Crystal record: Na4AsI (R-3m)

This crystal was modelled from Na4AsBr (R-3m; itself made from Li2S by substitution) by replacing Br by I.

How was it computed?
Structure relaxed by PBE in the program GPAW. Also run on that structure: the hybrid HSE06 (VASP) and r2SCAN (GPAW). Relaxed separately: the machine-learned potential SevenNet-l3i5+D3(BJ).

Computing times, on virtual CPUs of a shared server
Method | k-points | One run
PBE (GPAW) | 5×5×5 | 2.5 min on 2 CPUs
r2SCAN (GPAW) | 5×5×5 | 4.8 min on 2 CPUs
HSE06 (VASP) | 3×3×3 | not given
SevenNet-l3i5+D3(BJ) | n/a | under 1 s on 1 CPU
One run is the wall time to compute the 6-atom cell from scratch, at fixed geometry with those k-points, plus any analysis of its bands, orbitals and charges, which differs between methods.

Spin-orbit coupling is left out of the properties listed below, though the crystal holds I. The formation energy's elemental references include the I2 molecule.

What does the calculation predict?
Property | Method and value
Band gap (eV) | PBE gives 0.10, HSE06 gives 0.65, r2SCAN gives 0.45
Formation energy (eV/atom) | PBE gives −0.707, SevenNet-l3i5+D3(BJ) gives −0.757
Volume per atom (Å³) | PBE gives 33.39, SevenNet-l3i5+D3(BJ) gives 29.88
Bulk modulus (GPa) | PBE gives 14, SevenNet-l3i5+D3(BJ) gives 18
Shear modulus (GPa) | PBE gives 9, SevenNet-l3i5+D3(BJ) gives 9
Debye temperature from elasticity (K) | PBE gives 194, SevenNet-l3i5+D3(BJ) gives 196
Highest TO phonon at Γ (cm⁻¹) | PBE gives 213, SevenNet-l3i5+D3(BJ) gives 238

The PBE gap is so narrow that the bands may be crossed or inverted. Local-orbital PBE+D4 in the program CP2K has no result, as its relaxation didn't settle in 14 steps.

What is known of its stability?
At 0 K, PBE finds no imaginary vibration at the zone centre.

Where are the atoms?
The crystal is trigonal (R-3m). Its primitive cell in fractional coordinates:
a, b, c = 5.115, 5.115, 9.322 Å; α, β, γ = 105.92°, 105.92°, 60°
Na 0.1486 0.1486 0.4458
Na 0.3952 0.3952 0.1856
Na 0.6048 0.6048 0.8144
Na 0.8514 0.8514 0.5542
As 0.5 0.5 0.5
I 0 0 0